Relaxed structures: LuNi2B2C

In LuNi2B2C, every Lu atom was replaced by Y or Er. Each began in the structure of LuNi2B2C, and the atoms and the lattice relaxed within its symmetry.

LuNi2B2C (I4/mmm), relaxed in RPBE (SIESTA):
{"group": "I4/mmm", "cell": {"a": 3.494, "c": 10.706}, "sites": [["B", "4e", 0, 0, 0.3589], ["C", "2b", 0, 0, 0.5], ["Lu", "2a", 0, 0, 0], ["Ni", "4d", 0, 0.5, 0.25]]}

YNi2B2C (I4/mmm), relaxed in MS2 (GPAW):
{"group": "I4/mmm", "cell": {"a": 3.498, "c": 10.449}, "sites": [["B", "4e", 0, 0, 0.3587], ["C", "2b", 0, 0, 0.5], ["Ni", "4d", 0, 0.5, 0.25], ["Y", "2a", 0, 0, 0]]}

YNi2B2C (I4/mmm), relaxed in RPBE (SIESTA):
{"group": "I4/mmm", "cell": {"a": 3.554, "c": 10.599}, "sites": [["B", "4e", 0, 0, 0.3573], ["C", "2b", 0, 0, 0.5], ["Ni", "4d", 0, 0.5, 0.25], ["Y", "2a", 0, 0, 0]]}
